Relaxed structures: CdAs2

Hydrostatic pressure was applied to CdAs2. The atoms and the lattice relaxed at each pressure.

CdAs2 (I4122), at 1.5 GPa, relaxed in LDA (Quantum ESPRESSO):
{"group": "I4_122", "cell": {"a": 7.737, "c": 4.606}, "sites": [["As", "8f", 0.0539, 0.25, 0.625], ["Cd", "4a", 0, 0, 0]]}

CdAs2 (I4122), at 1.5 GPa, relaxed in AM05 (SIESTA):
{"group": "I4_122", "cell": {"a": 7.868, "c": 4.647}, "sites": [["As", "8f", 0.0547, 0.25, 0.625], ["Cd", "4a", 0, 0, 0]]}

CdAs2 (I4122), at 3 GPa, relaxed in PBEsol (VASP):
{"group": "I4_122", "cell": {"a": 7.751, "c": 4.644}, "sites": [["As", "8f", 0.0537, 0.25, 0.625], ["Cd", "4a", 0, 0, 0]]}

CdAs2 (I4122), at 3 GPa, relaxed in LDA (Quantum ESPRESSO):
{"group": "I4_122", "cell": {"a": 7.648, "c": 4.599}, "sites": [["As", "8f", 0.0519, 0.25, 0.625], ["Cd", "4a", 0, 0, 0]]}

CdAs2 (I4122), at 3 GPa, relaxed in AM05 (SIESTA):
{"group": "I4_122", "cell": {"a": 7.768, "c": 4.642}, "sites": [["As", "8f", 0.0525, 0.25, 0.625], ["Cd", "4a", 0, 0, 0]]}

CdAs2 (I4122), at 4.5 GPa, relaxed in PBEsol (VASP):
{"group": "I4_122", "cell": {"a": 7.661, "c": 4.637}, "sites": [["As", "8f", 0.0516, 0.25, 0.625], ["Cd", "4a", 0, 0, 0]]}

CdAs2 (I4122), at 4.5 GPa, relaxed in LDA (Quantum ESPRESSO):
{"group": "I4_122", "cell": {"a": 7.566, "c": 4.594}, "sites": [["As", "8f", 0.05, 0.25, 0.625], ["Cd", "4a", 0, 0, 0]]}

CdAs2 (I4122), at 4.5 GPa, relaxed in AM05 (SIESTA):
{"group": "I4_122", "cell": {"a": 7.67, "c": 4.645}, "sites": [["As", "8f", 0.0503, 0.25, 0.625], ["Cd", "4a", 0, 0, 0]]}
